Relaxed structures: NbMoCr2Al2C2

One point defect at a time was put into NbMoCr2Al2C2: C vacancy (next to 3 Cr and 3 Mo); Mo vacancy. The perfect cell has 32 atoms. Its lattice was held, and the atoms relaxed.

NbMoCr2Al2C2 (P3m1), relaxed in LDA (VASP):
{"group": "P3m1", "cell": {"a": 2.928, "c": 12.994}, "sites": [["Al", "1a", 0, 0, 0.7446], ["Al", "1b", "1/3", "2/3", 0.2366], ["C", "1c", "2/3", "1/3", 0.0075], ["C", "1c", "2/3", "1/3", 0.5151], ["Cr", "1a", 0, 0, 0.0827], ["Cr", "1b", "1/3", "2/3", 0.5886], ["Mo", "1b", "1/3", "2/3", 0.9122], ["Nb", "1a", 0, 0, 0.4127]]}

A neutral C vacancy (next to 3 Cr and 3 Mo) in NbMoCr2Al2C2 (P3m1), 32-atom cell, relaxed in LDA (VASP):
{"group": "P3m1", "cell": {"a": 5.855, "c": 12.994}, "sites": [["Al", "1b", "1/3", "2/3", 0.7655], ["Al", "1c", "2/3", "1/3", 0.2514], ["Al", "3d", 0.1663, 0.3327, 0.255], ["Al", "3d", 0.33, 0.165, 0.7644], ["C", "1a", 0, 0, 0.4847], ["C", "3d", 0.5, 0.0001, 0.4847], ["C", "3d", 0.5002, 0.0004, 0.9927], ["Cr", "1b", "1/3", "2/3", 0.4114], ["Cr", "1c", "2/3", "1/3", 0.9174], ["Cr", "3d", 0.1612, 0.3224, 0.922], ["Cr", "3d", 0.333, 0.1665, 0.4108], ["Mo", "1b", "1/3", "2/3", 0.0876], ["Mo", "3d", 0.3182, 0.1591, 0.0836], ["Nb", "1c", "2/3", "1/3", 0.5868], ["Nb", "3d", 0.1666, 0.3332, 0.5877]]}

A neutral Mo vacancy in NbMoCr2Al2C2 (P3m1), 32-atom cell, relaxed in LDA (VASP):
{"group": "P3m1", "cell": {"a": 5.855, "c": 12.994}, "sites": [["Al", "1a", 0, 0, 0.7642], ["Al", "1b", "1/3", "2/3", 0.2519], ["Al", "3d", 0.0006, 0.5003, 0.7644], ["Al", "3d", 0.3279, 0.1639, 0.252], ["C", "1c", "2/3", "1/3", 0.4841], ["C", "1c", "2/3", "1/3", 0.9937], ["C", "3d", 0.1588, 0.3176, 0.9987], ["C", "3d", 0.1663, 0.3326, 0.484], ["Cr", "1a", 0, 0, 0.4089], ["Cr", "1b", "1/3", "2/3", 0.9191], ["Cr", "3d", 0.0008, 0.5004, 0.4109], ["Cr", "3d", 0.3238, 0.1619, 0.9203], ["Mo", "3d", 0.0083, 0.5041, 0.0839], ["Nb", "1b", "1/3", "2/3", 0.587], ["Nb", "3d", 0.3335, 0.1668, 0.5869]]}
